In8SeS7 (Cm)

This crystal was modelled from InS (Pnnm) by replacing 12.5% of the S by Se in an ordered pattern.

Method
GPAW relaxed the cell in PBEsol, with GPAW's PBE PAW data sets, plane waves to 550 eV, Gaussian smearing of 0.02 eV. A copy was also relaxed with the machine-learned potential PET-MAD-S 1.6.

Computing times, on virtual CPUs of a shared server
Method | k-points | One run
PBEsol (GPAW) | 4×4×3 | 2.6 min on 6 CPUs
PET-MAD-S 1.6 | n/a | under 1 s on 1 CPU
One run is the wall time to compute the 16-atom cell from scratch, at fixed geometry with those k-points, plus any analysis of its bands, orbitals and charges, which differs between methods.

The formation energy's elemental references include the S8 molecule. In PBEsol, the conduction edge lies off the points of symmetry and was only roughly located, which at times puts the electron mass 10% or more off. In PBEsol, the valence edge lies off the points of symmetry and was only roughly located, which at times puts the hole mass 10% or more off.

Properties
Property | PBEsol | PET-MAD-S 1.6
Band gap (eV) | 0.74 | n/a
Formation energy (eV/atom) | −0.540 | −0.707
Volume per atom (Å³) | 23.26 | 25.07
Bulk modulus (GPa) | n/a | 31
Harmonic-mean electron mass (m_e) | 0.227 | n/a
Harmonic-mean hole mass (m_e) | 0.31 | n/a

In PBEsol the gap is indirect; the conduction edge is mainly In s and S p. Local-orbital PBEsol+D3 in the program SIESTA disagrees on the band gap, giving 0.43 eV.

Stability
At 0 K, PET-MAD-S 1.6 finds no imaginary vibration in a supercell of 64 atoms.

Structure
data_In8SeS7
_symmetry_space_group_name_H-M 'Cm'
_symmetry_Int_Tables_number 8
_cell_length_a 8.77
_cell_length_b 7.93
_cell_length_c 10.705
_cell_angle_alpha 90
_cell_angle_beta 90.13
_cell_angle_gamma 90
loop_
_atom_site_label
_atom_site_fract_x
_atom_site_fract_y
_atom_site_fract_z
Se1 0.001 0 0.8533
S1 0.4932 0 0.8489
S2 0.0052 0 0.1509
S3 0.506 0 0.1516
S4 0.2457 0.2514 0.6497
S5 0.2562 0.2496 0.3498
In1 0.0643 0 0.6143
In2 0.5607 0 0.6202
In3 0.9386 0 0.3784
In4 0.4403 0 0.3804
In5 0.3041 0.243 0.8803
In6 0.1894 0.2504 0.1213